Relaxed structures: La2Pd5Ge2

One point defect at a time was put into La2Pd5Ge2: Pd-on-Ge antisite; Ge-on-Pd antisite (14-fold site); Pd vacancy (12-fold site). The perfect cell has 36 atoms. Its lattice was held, and the atoms relaxed.

La2Pd5Ge2 (P4/mmm), relaxed in r2SCAN:
{"group": "P4/mmm", "cell": {"a": 4.377, "c": 8.999}, "sites": [["Ge", "2h", 0.5, 0.5, 0.3591], ["La", "1a", 0, 0, 0], ["La", "1b", 0, 0, 0.5], ["Pd", "1c", 0.5, 0.5, 0], ["Pd", "4i", 0, 0.5, 0.2254]]}

La2Pd5Ge2 (P4/mmm), relaxed in PBEsol:
{"group": "P4/mmm", "cell": {"a": 4.312, "c": 8.978}, "sites": [["Ge", "2g", 0, 0, 0.3603], ["La", "1c", 0.5, 0.5, 0], ["La", "1d", 0.5, 0.5, 0.5], ["Pd", "1a", 0, 0, 0], ["Pd", "4i", 0, 0.5, 0.2241]]}

A neutral Pd-on-Ge antisite in La2Pd5Ge2 (P4/mmm), 36-atom cell, relaxed in r2SCAN:
{"group": "I4mm", "cell": {"a": 8.753, "c": 17.998}, "sites": [["Ge", "2a", 0, 0, 0.0817], ["Ge", "2a", 0, 0, 0.5936], ["Ge", "2a", 0, 0, 0.9393], ["Ge", "4b", 0, 0.5, 0.0594], ["Ge", "4b", 0, 0.5, 0.414], ["La", "8c", 0.243, 0.243, 0.4972], ["La", "8c", 0.2481, 0.2481, 0.2495], ["Pd", "2a", 0, 0, 0.2459], ["Pd", "2a", 0, 0, 0.4596], ["Pd", "2a", 0, 0, 0.7444], ["Pd", "4b", 0, 0.5, 0.2548], ["Pd", "8d", 0, 0.2354, 0.3613], ["Pd", "8d", 0, 0.2381, 0.8625], ["Pd", "8d", 0, 0.2598, 0.135], ["Pd", "8d", 0, 0.2661, 0.6394]]}

A neutral Pd-on-Ge antisite in La2Pd5Ge2 (P4/mmm), 36-atom cell, relaxed in PBEsol:
{"group": "I4mm", "cell": {"a": 8.624, "c": 17.955}, "sites": [["Ge", "2a", 0, 0, 0.0778], ["Ge", "2a", 0, 0, 0.5903], ["Ge", "2a", 0, 0, 0.9378], ["Ge", "4b", 0, 0.5, 0.061], ["Ge", "4b", 0, 0.5, 0.4175], ["La", "8c", 0.2422, 0.2422, 0.497], ["La", "8c", 0.248, 0.248, 0.2496], ["Pd", "2a", 0, 0, 0.2466], ["Pd", "2a", 0, 0, 0.4571], ["Pd", "2a", 0, 0, 0.7456], ["Pd", "4b", 0, 0.5, 0.2538], ["Pd", "8d", 0, 0.2378, 0.3606], ["Pd", "8d", 0, 0.2404, 0.8618], ["Pd", "8d", 0, 0.2576, 0.1359], ["Pd", "8d", 0, 0.2638, 0.6401]]}

A neutral Ge-on-Pd antisite (14-fold site) in La2Pd5Ge2 (P4/mmm), 36-atom cell, relaxed in r2SCAN:
{"group": "I4/mmm", "cell": {"a": 8.753, "c": 17.998}, "sites": [["Ge", "2b", 0, 0, 0.5], ["Ge", "4e", 0, 0, 0.1795], ["Ge", "4e", 0, 0, 0.3186], ["Ge", "8g", 0, 0.5, 0.1792], ["La", "8f", 0.25, 0.25, 0.25], ["La", "8h", 0.2431, 0.2431, 0], ["Pd", "2a", 0, 0, 0], ["Pd", "4c", 0, 0.5, 0], ["Pd", "16n", 0, 0.2492, 0.3898], ["Pd", "16n", 0, 0.2507, 0.1137]]}

A neutral Ge-on-Pd antisite (14-fold site) in La2Pd5Ge2 (P4/mmm), 36-atom cell, relaxed in PBEsol:
{"group": "I4/mmm", "cell": {"a": 8.624, "c": 17.955}, "sites": [["Ge", "2b", 0, 0, 0.5], ["Ge", "4e", 0, 0, 0.1806], ["Ge", "4e", 0, 0, 0.3189], ["Ge", "8g", 0, 0.5, 0.1799], ["La", "8f", 0.25, 0.25, 0.25], ["La", "8h", 0.2428, 0.2428, 0], ["Pd", "2a", 0, 0, 0], ["Pd", "4c", 0, 0.5, 0], ["Pd", "16n", 0, 0.2495, 0.3906], ["Pd", "16n", 0, 0.2504, 0.1131]]}

A neutral Pd vacancy (12-fold site) in La2Pd5Ge2 (P4/mmm), 36-atom cell, relaxed in r2SCAN:
{"group": "Imm2", "cell": {"a": 8.753, "b": 8.753, "c": 17.998}, "sites": [["Ge", "4d", 0, 0.2248, 0.419], ["Ge", "4d", 0, 0.2477, 0.0717], ["Ge", "4d", 0, 0.2498, 0.9309], ["Ge", "4d", 0, 0.2556, 0.5693], ["La", "4c", 0.238, 0, 0.261], ["La", "4c", 0.2441, 0.5, 0.4991], ["La", "4c", 0.2449, 0, 0.4994], ["La", "4c", 0.2478, 0, 0.7444], ["Pd", "2a", 0, 0, 0.1412], ["Pd", "2a", 0, 0, 0.6328], ["Pd", "2a", 0, 0, 0.861], ["Pd", "2b", 0, 0.5, 0.1334], ["Pd", "2b", 0, 0.5, 0.3631], ["Pd", "2b", 0, 0.5, 0.6454], ["Pd", "2b", 0, 0.5, 0.8651], ["Pd", "4d", 0, 0.2517, 0.7506], ["Pd", "4d", 0, 0.2572, 0.2505], ["Pd", "8e", 0.2465, 0.2339, 0.8633], ["Pd", "8e", 0.2491, 0.2623, 0.6378]]}

A neutral Pd vacancy (12-fold site) in La2Pd5Ge2 (P4/mmm), 36-atom cell, relaxed in PBEsol:
{"group": "Imm2", "cell": {"a": 8.624, "b": 8.624, "c": 17.955}, "sites": [["Ge", "4d", 0, 0.2188, 0.4188], ["Ge", "4d", 0, 0.2472, 0.0715], ["Ge", "4d", 0, 0.2496, 0.9315], ["Ge", "4d", 0, 0.2555, 0.5677], ["La", "4c", 0.2382, 0, 0.2611], ["La", "4c", 0.244, 0.5, 0.4985], ["La", "4c", 0.2467, 0, 0.5002], ["La", "4c", 0.2478, 0, 0.7445], ["Pd", "2a", 0, 0, 0.1419], ["Pd", "2a", 0, 0, 0.6335], ["Pd", "2a", 0, 0, 0.8603], ["Pd", "2b", 0, 0.5, 0.1345], ["Pd", "2b", 0, 0.5, 0.363], ["Pd", "2b", 0, 0.5, 0.6452], ["Pd", "2b", 0, 0.5, 0.8648], ["Pd", "4d", 0, 0.2518, 0.7506], ["Pd", "4d", 0, 0.2572, 0.2504], ["Pd", "8e", 0.2465, 0.2332, 0.8628], ["Pd", "8e", 0.2483, 0.2622, 0.6384]]}
